Relaxed structures: Co4GeSi

In Co4GeSi, every Co atom was replaced by Ru or Pt. Each began in the structure of Co4GeSi, and the atoms and the lattice relaxed within its symmetry.

Pt4GeSi (P-6m2), held on the lattice of Co4GeSi, relaxed in PBEsol (VASP):
{"group": "P-6m2", "cell": {"a": 3.898, "c": 4.883}, "sites": [["Ge", "1c", "1/3", "2/3", 0], ["Pt", "1a", 0, 0, 0], ["Pt", "1d", "1/3", "2/3", 0.5], ["Pt", "2i", "2/3", "1/3", 0.2519], ["Si", "1b", 0, 0, 0.5]]}
